K2PtSb2 (Cmcm)

The starting structure is a calculated one from the Alexandria database (agm002217568).

HSE06: hybrid DFT (our DFT code), gave the structure
r2SCAN: meta-GGA DFT (our DFT code), relaxed for itself
PET-MAD-S 1.6: machine-learned potential, relaxed for itself
SCAN+rVV10: meta-GGA DFT (VASP), at the HSE06 geometry

Computing times, on virtual CPUs of a shared AMD EPYC server
Method | k-points | One run
HSE06 (our DFT code) | 4×4×4 | 74 s on 4 CPUs
r2SCAN (our DFT code) | 4×4×4 | 83 s on 1 CPU
SCAN+rVV10 (VASP) | 4×4×4 | not given
r2SCAN+D3(BJ)-ATM (our DFT code) | 4×4×4 | 32 s on 1 CPU
HISS (our DFT code) | 3×3×3 | 53 s on 2 CPUs
PET-MAD-S 1.6 | n/a | under 1 s on 1 CPU
One run is the wall time to compute the 10-atom cell from scratch, at fixed geometry with those k-points, plus any analysis of its bands, orbitals and charges, which differs between methods. Semilocal runs correct the energies, forces and stresses of HISS (our DFT code) for a coarse k-mesh, and a single run's time leaves them out.

Spin-orbit coupling is left out of the properties listed below, though the crystal holds Pt and Sb. SCAN+rVV10 is the meta-GGA SCAN with nonlocal correlation for dispersion forces. SCAN+rVV10 typically makes a semiconductor's gap 0.8 eV too narrow.

The crystal is orthorhombic, Cmcm (No. 63), with a = 7.130 Å, b = 14.310 Å, c = 6.596 Å. Its sites are K 4c (0, 0.1960, 3/4), 4c (0, 0.4040, 1/4); Sb 8g (0.196, 0.1082, 1/4); Pt 4a (0, 0, 0).

Property | Method and value
Band gap (eV) | HSE06 gives 1.10, r2SCAN gives 0.61, SCAN+rVV10 gives 0.56
Formation energy (eV/atom) | HSE06 gives −0.573, r2SCAN gives −0.578, PET-MAD-S 1.6 gives −0.573
Volume per atom (Å³) | HSE06 gives 33.65, r2SCAN gives 33.16, PET-MAD-S 1.6 gives 32.78
Bulk modulus (GPa) | PET-MAD-S 1.6 gives 18
Harmonic-mean electron mass (m_e) | r2SCAN gives 0.184, SCAN+rVV10 gives 0.177
Shear modulus (GPa) | PET-MAD-S 1.6 gives 9
Debye temperature from elasticity (K) | PET-MAD-S 1.6 gives 136
Highest TO phonon at Γ (cm⁻¹) | PET-MAD-S 1.6 gives 208

PBEsol in our DFT code disagrees on the band gap, giving 0.11 eV.

At 0 K, PBEsol in our DFT code finds it unstable, with imaginary vibration at the zone centre (down to 30i cm⁻¹).